Relaxed structures: SiGe

The amount of Sb in strained SiGe was varied, by putting it in place of one Si atom (next to 3 Ge and 1 Si) in cells of 32 and 8 atoms. In each cell the atoms and the lattice normal to the strained plane relaxed.

SiGe (Amm2), under +1.5% of biaxial strain in the (10-10) plane, relaxed in PBEsol (GPAW):
{"group": "Amm2", "cell": {"a": 13.059, "b": 3.981, "c": 6.744}, "sites": [["Ge", "4c", 0.096, 0, 0.6644], ["Ge", "4c", 0.3447, 0, 0.0001], ["Si", "4c", 0.1588, 0, 0.9999], ["Si", "4c", 0.4084, 0, 0.3356]]}

Sb substituting for Si (next to 3 Ge and 1 Si) in SiGe (Amm2), under +1.5% of biaxial strain in the (10-10) plane, 6.25% Sb, relaxed in PBEsol (GPAW):
32
Lattice="3.9806 -0.0027 -6.7927 3.9806 0.0027 6.7927 -3.9806 -13.0591 -0.0051" pbc="T T T"
Si 1.973 -11.034 -3.395
Ge 1.959 -4.48 -3.383
Si 1.977 -2.059 -3.397
Ge 1.83 -8.621 -3.314
Ge 0 -11.871 -2.277
Ge 3.981 -1.304 -2.276
Si 2.01 -7.699 -1.109
Si 1.997 -5.322 -1.117
Ge 0 -8.618 -0.172
Si 0 -11.032 -0.019
Si 3.981 -10.992 -0.003
Ge 3.981 -8.571 -0.008
Ge 0 -4.474 -0.038
Ge 3.981 -4.509 0.002
Si 3.981 -2.083 0.004
Si 0 -2.049 -0.014
Ge -1.993 -11.812 1.113
Ge 1.993 -11.812 1.113
Ge 1.991 -1.262 1.118
Ge 5.971 -1.262 1.118
Si 3.981 -7.696 2.241
Sb 0 -7.714 2.284
Si 3.981 -5.326 2.271
Si 0 -5.125 2.274
Si 2.007 -11.032 3.398
Ge 2.021 -4.477 3.41
Si 2.004 -2.056 3.396
Ge 2.15 -8.619 3.479
Ge 0 -11.787 4.517
Ge 3.981 -1.225 4.514
Si 1.971 -7.696 5.684
Si 1.984 -5.319 5.675

Sb substituting for Si (next to 3 Ge and 1 Si) in SiGe (Amm2), under +1.5% of biaxial strain in the (10-10) plane, 6.25% Sb, relaxed in WC (SIESTA):
32
Lattice="3.9806 -0.0025 -6.853 3.9806 0.0025 6.853 -3.9806 -13.0591 -0.0048" pbc="T T T"
Si 1.972 -11.036 -3.424
Ge 1.958 -4.482 -3.413
Si 1.976 -2.058 -3.427
Ge 1.822 -8.621 -3.337
Ge 0 -11.872 -2.29
Ge 3.981 -1.312 -2.289
Si 2.007 -7.697 -1.125
Si 1.994 -5.317 -1.133
Ge 0 -8.62 -0.185
Si 0 -11.036 -0.02
Si 3.981 -10.994 -0.004
Ge 3.981 -8.569 -0.008
Ge 0 -4.472 -0.037
Ge 3.981 -4.511 0.006
Si 3.981 -2.083 0.004
Si 0 -2.046 -0.015
Ge -1.995 -11.807 1.13
Ge 1.995 -11.807 1.13
Ge 1.991 -1.267 1.134
Ge 5.97 -1.267 1.134
Sb 0 -7.717 2.294
Si 3.981 -7.698 2.254
Si 3.981 -5.327 2.286
Si 0 -5.115 2.286
Si 2.009 -11.034 3.429
Ge 2.022 -4.479 3.44
Si 2.004 -2.055 3.426
Ge 2.159 -8.618 3.517
Ge 0 -11.783 4.564
Ge 3.981 -1.228 4.559
Si 1.974 -7.695 5.728
Si 1.987 -5.314 5.72

Sb substituting for Si (next to 3 Ge and 1 Si) in SiGe (Amm2), under +1.5% of biaxial strain in the (10-10) plane, 25% Sb, relaxed in PBEsol (GPAW):
8
Lattice="1.9903 -0.0324 -3.5184 -1.9903 -0.0324 -3.5184 0 13.0593 0.1191" pbc="T T T"
Ge 0 8.616 -6.904
Si 0 11.016 -6.93
Sb 0 5.394 -4.691
Si 0 7.974 -4.566
Ge 0 1.154 -2.349
Ge 0 11.741 -2.23
Si 0 1.839 -0.026
Ge 0 4.245 0.026

Sb substituting for Si (next to 3 Ge and 1 Si) in SiGe (Amm2), under +1.5% of biaxial strain in the (10-10) plane, 25% Sb, relaxed in LAK (VASP):
8
Lattice="1.9903 -0.0032 -3.6375 -1.9903 -0.0032 -3.6375 0 13.0583 0.0166" pbc="T T T"
Si 0 1.855 -7.27
Si 0 11.061 -7.244
Sb 0 5.413 -4.912
Si 0 8.006 -4.877
Ge 0 1.19 -2.378
Ge 0 11.751 -2.357
Ge 0 4.271 -0.005
Ge 0 8.659 0.01

Sb substituting for Si (next to 3 Ge and 1 Si) in SiGe (Amm2), under +1.5% of biaxial strain in the (10-10) plane, 25% Sb, relaxed in WC (SIESTA):
8
Lattice="1.9903 -0.032 -3.5673 -1.9903 -0.032 -3.5673 0 13.0593 0.1195" pbc="T T T"
Ge 0 8.616 -7.005
Si 0 11.021 -7.021
Sb 0 5.4 -4.771
Si 0 7.992 -4.647
Ge 0 1.156 -2.37
Ge 0 11.734 -2.239
Si 0 1.827 -0.03
Ge 0 4.235 0.024
